PdAu4 (C2/m)

The starting structure is that of Au (Fm-3m), with 1/5 of the Au replaced by Pd in one ordered arrangement.

Method
PBEsol: plane-wave DFT (Quantum ESPRESSO), gave the structure
PET-OMat-S: machine-learned potential, relaxed for itself

Computing times, on virtual CPUs of a shared server
Method | k-points | One run
PBEsol (Quantum ESPRESSO) | 13×13×13 | 1.9 min on 16 CPUs
PET-OMat-S | n/a | under 1 s on 1 CPU
One run is the wall time to compute the 5-atom cell from scratch, at fixed geometry with those k-points, plus any analysis of its bands, orbitals and charges, which differs between methods.

The density of states is a broadened average over interpolated bands, and can be 20% or more from the value at the Fermi level itself.

Properties
Property | PBEsol | PET-OMat-S
Formation energy (eV/atom) | −0.057 | −0.077
Volume per atom (Å³) | 16.45 | 17.36
Bulk modulus (GPa) | n/a | 142
Density of states at E_F (states/eV per atom) | 0.33 | n/a

It has no band gap in PBEsol, and the states at the Fermi level are mainly Au d and Pd d.

Stability
At 0 K, PET-OMat-S finds no imaginary vibration in a supercell of 80 atoms.

Structure
The crystal is monoclinic (C2/m). Its primitive cell in POSCAR format:
PdAu4
1.0
0 -2.9056 0
-4.7155 1.4528 0.0308
-1.2464 1.4528 -5.9961
Pd Au
1 4
Direct
0 0.5 0.5
0.2031 0.1037 0.3025
0.7969 0.8963 0.6975
0.4022 0.6992 0.1052
0.5978 0.3008 0.8948